Relaxed structures: WCo3

In WCo3, one W atom in 6 was replaced by Cd or In. All runs used one cell of 24 atoms, in which the atoms and the lattice relaxed.

Cd substituting for W in WCo3 (P63/mmc), 1 in 6, spin-polarized, relaxed in PBEsol:
{"group": "R32", "cell": {"a": 8.766, "c": 12.201}, "sites": [["Cd", "3b", 0, 0, 0.5], ["Co", "9d", 0, 0.8289, 0], ["Co", "9e", 0, 0.5057, 0.5], ["Co", "18f", 0.001, 0.8247, 0.6698], ["Co", "18f", 0.0059, 0.5086, 0.8329], ["W", "6c", 0, 0, 0.1688], ["W", "9d", 0, 0.3337, 0]]}

In substituting for W in WCo3 (P63/mmc), 1 in 6, spin-polarized, relaxed in PBEsol:
{"group": "R32", "cell": {"a": 8.769, "c": 12.206}, "sites": [["Co", "9d", 0, 0.5055, 0], ["Co", "9e", 0, 0.8288, 0.5], ["Co", "18f", 0.0008, 0.8246, 0.1698], ["Co", "18f", 0.0062, 0.5084, 0.3328], ["In", "3a", 0, 0, 0], ["W", "6c", 0, 0, 0.3315], ["W", "9e", 0, 0.3333, 0.5]]}
